Cd4Hg4S7Se (P3m1)

Cd4Hg4S7Se was modelled from Mg4Zn4S7Se (P3m1; itself made from ZnS by substitution) by replacing Mg by Cd, then replacing Zn by Hg.

The geometry is from r2SCAN (our DFT code, 500 eV cutoff) under symmetry constraints. Single-point runs followed with the hybrid HSE06 (VASP). Values from PBEsol (our DFT code) follow a separate relaxation.

Computing times, on virtual CPUs of a shared AMD EPYC server
Method | k-points | One run
r2SCAN (our DFT code) | 8×8×1 | 1.9 min on 1 CPU
PBEsol (our DFT code) | 8×8×1 | 77 s on 1 CPU
r2SCAN+D4+SOC (our DFT code) | 8×8×1 | 82 s on 6 CPUs
r2SCAN-L (VASP) | 8×8×1 | not given
HSE06 (VASP) | 4×4×1 | not given
DSH (our DFT code) | 4×4×1 | 2 min on 2 CPUs
One run is the wall time to compute the 16-atom cell from scratch, at fixed geometry with those k-points, plus any analysis of its bands, orbitals and charges, which differs between methods. One run of DSH (our DFT code) leaves out the run for its permittivity.

Spin-orbit coupling is left out of the properties listed below, though the crystal holds Hg. The formation energy's elemental references include the S8 molecule.

The crystal is trigonal (P3m1). Its primitive cell in extended XYZ format, in Å:
16
Lattice="4.1994 0 0 -2.0997 3.6368 0 0 0 27.3849" pbc="T T T"
Cd 2.1 1.212 10.302
Cd 0 2.425 3.536
Cd 0 0 27.27
Cd 0 2.425 17.078
S 2.1 1.212 12.857
S 0 2.425 6.081
S 0 0 9.503
S 2.1 1.212 26.471
S 0 2.425 19.633
S 0 0 23.047
S 0 0 16.279
Hg 0 0 6.933
Hg 2.1 1.212 23.897
Hg 0 0 20.479
Hg 0 0 13.708
Se 0 0 2.543

Hg has 4 S at 2.57 Å.

Band gap (eV): r2SCAN gives 0.41, HSE06 gives 1.01, PBEsol gives 0.02
Formation energy (eV/atom): r2SCAN gives −0.514, PBEsol gives −0.407
Volume per atom (Å³): r2SCAN gives 26.14, PBEsol gives 25.45
Harmonic-mean electron mass (m_e): r2SCAN gives 0.059
Harmonic-mean hole mass (m_e): r2SCAN gives 0.18

In r2SCAN the valence edge is mainly S p and Se p; the conduction edge is mainly Hg s, S s and Cd s.

At 0 K, r2SCAN finds no imaginary vibration at the zone centre.